Relaxed structures: InGaAl2N4

In InGaAl2N4, every Ga atom was replaced by Sc or Y. Each began in the structure of InGaAl2N4, and the atoms and the lattice relaxed within its symmetry.

InScAl2N4 (P-42m), held on the lattice of InGaAl2N4, relaxed in PBE (VASP):
{"group": "P-42m", "cell": {"a": 4.599, "c": 4.593}, "sites": [["Al", "2f", 0, 0.5, 0.5], ["In", "1d", 0.5, 0.5, 0], ["N", "4n", 0.2434, 0.2434, 0.2864], ["Sc", "1a", 0, 0, 0]]}
